Relaxed structures: HfO2

Films of HfO2 with (001) faces were cut to different thicknesses. Each has the bulk's composition, and bare surfaces. The in-plane lattice was held at the bulk's, and all atoms relaxed.

The (001) surface of HfO2 (I41/amd), 5.3 Å film, relaxed in PBE (Quantum ESPRESSO):
6
Lattice="4.0057 0 0 0 4.0057 0 0 0 16.6606" pbc="T T F"
O 0 0 6.493
Hf 0 2.003 7.054
O 2.003 2.003 7.556
O 0 2.003 9.105
Hf 2.003 2.003 9.607
O 2.003 0 10.167

The (001) surface of HfO2 (I41/amd), 7.9 Å film, relaxed in PBE (Quantum ESPRESSO):
9
Lattice="4.0057 0 0 0 4.0057 0 0 0 19.3053" pbc="T T F"
O 0 0 6.504
Hf 0 2.003 7.049
O 2.003 2.003 7.536
O 0 2.003 9.123
Hf 2.003 2.003 9.653
O 2.003 0 10.182
O 2.003 2.003 11.769
Hf 2.003 0 12.256
O 0 0 12.801

The (001) surface of HfO2 (I41/amd), 10.6 Å film, relaxed in PBE (Quantum ESPRESSO):
12
Lattice="4.0057 0 0 0 4.0057 0 0 0 21.95" pbc="T T F"
O 0 0 6.497
Hf 0 2.003 7.043
O 2.003 2.003 7.529
O 0 2.003 9.119
Hf 2.003 2.003 9.64
O 2.003 0 10.163
O 2.003 2.003 11.786
Hf 2.003 0 12.31
O 0 0 12.831
O 2.003 0 14.421
Hf 0 0 14.907
O 0 2.003 15.453

The (001) surface of HfO2 (I41/amd), 13.2 Å film, relaxed in PBE (Quantum ESPRESSO):
15
Lattice="4.0057 0 0 0 4.0057 0 0 0 24.5946" pbc="T T F"
O 0 0 6.491
Hf 0 2.003 7.038
O 2.003 2.003 7.524
O 0 2.003 9.113
Hf 2.003 2.003 9.635
O 2.003 0 10.157
O 2.003 2.003 11.784
Hf 2.003 0 12.297
O 0 0 12.811
O 2.003 0 14.438
Hf 0 0 14.96
O 0 2.003 15.481
O 0 0 17.07
Hf 0 2.003 17.557
O 2.003 2.003 18.104
